Crystal record: Zr2TaTe6 (C2/m)

This crystal was modelled from Hf2VTe6 (C2/m) by replacing V by Ta, then replacing Hf by Zr.

Our DFT code relaxed the cell in r2SCAN+D3(BJ), with our DFT code's soft PAW datasets, plane waves to 500 eV, Gaussian smearing of 0.1 eV. That geometry also served for the hybrid HISS (our DFT code). A copy was also relaxed with the hybrid HSE06+D3(BJ) (our DFT code) and rVV10 (our DFT code).

Computing times, on virtual CPUs of a shared AMD EPYC server
Method | k-points | One run
r2SCAN+D3(BJ) (our DFT code) | 8×4×8 | 2.9 min on 1 CPU
r2SCAN+D3(BJ) (VASP) | 8×4×8 | not given
rVV10 (our DFT code) | 8×4×8 | 1.9 min on 1 CPU
SCAN+rVV10 (VASP) | 8×4×8 | not given
r2SCAN (our DFT code) | 8×4×8 | 82 s on 2 CPUs
HISS (our DFT code) | 8×4×8 | 63 s on 12 CPUs
HSE06+D3(BJ) (our DFT code) | 8×4×8 | 47 s on 12 CPUs
One run is the wall time to compute the 9-atom cell from scratch, at fixed geometry with those k-points, plus any analysis of its bands, orbitals and charges, which differs between methods.

HSE06+D3(BJ) (our DFT code): In tests on layered crystals, this functional made a layer's own lattice about 1% too small, and put the layers about 3% too close. HSE06+D3(BJ) tends to make a metal's bands too wide and its moments too large, so a GGA is often nearer to measurement. HISS tends to make a metal's bands too wide and its moments too large, so a GGA is often nearer to measurement. HISS is a doubly range-separated hybrid on PBE, with exact exchange only at middle range. The density of states is a broadened average over interpolated bands, and can be 20% or more from the value at the Fermi level itself.

The crystal is monoclinic (C2/m). Its primitive cell in extended XYZ format, in Å:
9
Lattice="0 3.862 0 -2.9455 0 7.7807 8.9192 -1.931 0.32" pbc="T T T"
Ta 0 0 0
Te 2.729 0 0.678
Te 3.245 1.931 7.423
Te 1.186 0 4.685
Te 4.788 1.931 3.416
Te 8.127 0 2.207
Te -2.154 1.931 5.894
Zr 3.992 0 5.414
Zr 1.982 1.931 2.686

Property | Method and value
Formation energy (eV/atom) | r2SCAN+D3(BJ) gives −0.809, HSE06+D3(BJ) gives −0.797, rVV10 gives −0.614
Volume per atom (Å³) | r2SCAN+D3(BJ) gives 30.18, HSE06+D3(BJ) gives 27.28, rVV10 gives 30.92
Density of states within 0.4 eV of E_F (states/eV per atom) | r2SCAN+D3(BJ) gives 0.44, HSE06+D3(BJ) gives 0.36, rVV10 gives 0.51, HISS gives 0.34

It has no band gap in r2SCAN+D3(BJ), and the states at the Fermi level are mainly Zr d, Ta d and Te p. It has none in HISS or HSE06+D3(BJ) either.